Computed properties of Rh2CoGe (Fm-3m)

This crystal was modelled from Rh2NiGe (Fm-3m) by replacing Ni by Co.

Method
We optimised the atoms and lattice with plane-wave PBEsol in our DFT code, keeping the symmetry. For comparison we relaxed it with the hybrid HSE06 (our DFT code), the machine-learned potential MACE-MPA-0 and MS-PBEl (VASP).

Computing times, on virtual CPUs of a shared AMD EPYC server
Method | k-points | One run
PBEsol (our DFT code) | 11×11×11 | 22 s on 1 CPU
MS-PBEl (VASP) | 11×11×11 | not given
r2SCAN (VASP) | 11×11×11 | not given
HSE06 (our DFT code) | 9×9×9 | 22 s on 8 CPUs
MACE-MPA-0 | n/a | under 1 s on 1 CPU
One run is the wall time to compute the 4-atom cell from scratch, at fixed geometry with those k-points, plus any analysis of its bands, orbitals and charges, which differs between methods.

A machine-learned potential finds that this structure, once disturbed, distorts and gains at least 60 meV per atom. The Fermi velocity is from interpolated bands, which at times puts it 10 to 20% too low. HSE06 tends to make a metal's bands too wide and its moments too large, so a GGA is often nearer to measurement. MS-PBEl is a meta-GGA “made simple”, meant for molecules on metals. The density of states is a broadened average over interpolated bands, and can be 20% or more from the value at the Fermi level itself. Bulk Rh2CoGe was computed with parallel spins. At its relaxed geometry under PBEsol, the lower of two antiparallel starts ends about 45 meV per magnetic atom higher, and no other order was tried.

Structure
The crystal is cubic, Fm-3m (No. 225), with a = 5.909 Å. Its sites are Co 4a (0, 0, 0); Ge 4b (0, 0, 1/2); Rh 8c (1/4, 1/4, 1/4).

Stability
At 0 K, PBEsol finds it unstable against strain, though PBEsol in the program VASP finds no imaginary vibration at the zone centre.

Properties
Property | Method and value
Formation energy (eV/atom) | PBEsol gives −0.209, MACE-MPA-0 gives −0.219, MS-PBEl gives −0.397
Spin moment per atom (μB) | PBEsol gives 0.57, HSE06 gives 0.75, MS-PBEl gives 0.70
Volume per atom (Å³) | PBEsol gives 12.90, MACE-MPA-0 gives 13.43, MS-PBEl gives 13.17
Density of states at E_F (states/eV per atom) | PBEsol gives 1.48, HSE06 gives 0.24, MS-PBEl gives 0.53
Highest phonon at Γ (cm⁻¹) | PBEsol gives 204, MACE-MPA-0 gives 180
Mean Fermi velocity (10⁵ m/s) | PBEsol gives 1.5, MS-PBEl gives 3.1

It has no band gap in PBEsol, and the states at the Fermi level are mainly Co d and Rh d. It has none in HSE06 either.